Relaxed structures: Ti2HfCN2

In Ti2HfCN2, one Hf atom in 4 was replaced by Na, Zr or W. All runs used one cell of 24 atoms, in which the atoms and the lattice relaxed.

Na substituting for Hf in Ti2HfCN2 (P3m1), 1 in 4, relaxed in PBE (VASP):
{"group": "P3m1", "cell": {"a": 6.191, "c": 7.623}, "sites": [["C", "1b", "1/3", "2/3", 0.8445], ["C", "3d", 0.3412, 0.1706, 0.851], ["Hf", "3d", 0.5003, 0.0006, 0.6701], ["N", "1a", 0, 0, 0.1707], ["N", "1c", "2/3", "1/3", 0.4895], ["N", "3d", 0.1727, 0.3454, 0.4784], ["N", "3d", 0.5007, 0.0015, 0.1719], ["Na", "1a", 0, 0, 0.6591], ["Ti", "1b", "1/3", "2/3", 0.3218], ["Ti", "1c", "2/3", "1/3", 0.009], ["Ti", "3d", 0.164, 0.3279, 0.002], ["Ti", "3d", 0.3285, 0.1642, 0.3284]]}

Zr substituting for Hf in Ti2HfCN2 (P3m1), 1 in 4, relaxed in PBE (VASP):
{"group": "P3m1", "cell": {"a": 6.23, "c": 7.571}, "sites": [["C", "1b", "1/3", "2/3", 0.8445], ["C", "3d", 0.3351, 0.1676, 0.8459], ["Hf", "3d", 0.0001, 0.5, 0.6684], ["N", "1a", 0, 0, 0.1708], ["N", "1c", "2/3", "1/3", 0.4873], ["N", "3d", 0.1685, 0.3369, 0.4855], ["N", "3d", 0.5001, 0.0001, 0.1708], ["Ti", "1b", "1/3", "2/3", 0.3235], ["Ti", "1c", "2/3", "1/3", 0.0059], ["Ti", "3d", 0.1666, 0.3331, 0.0059], ["Ti", "3d", 0.3332, 0.1666, 0.3235], ["Zr", "1a", 0, 0, 0.6683]]}

W substituting for Hf in Ti2HfCN2 (P3m1), 1 in 4, relaxed in PBE (VASP):
{"group": "P3m1", "cell": {"a": 6.19, "c": 7.535}, "sites": [["C", "1b", "1/3", "2/3", 0.8429], ["C", "3d", 0.3285, 0.1642, 0.8421], ["Hf", "3d", 0.0021, 0.5011, 0.6642], ["N", "1a", 0, 0, 0.1685], ["N", "1c", "2/3", "1/3", 0.487], ["N", "3d", 0.001, 0.5005, 0.1716], ["N", "3d", 0.1636, 0.3272, 0.4894], ["Ti", "1b", "1/3", "2/3", 0.3184], ["Ti", "1c", "2/3", "1/3", 0.9973], ["Ti", "3d", 0.1659, 0.3317, 0.0059], ["Ti", "3d", 0.3287, 0.1644, 0.3259], ["W", "1a", 0, 0, 0.6883]]}
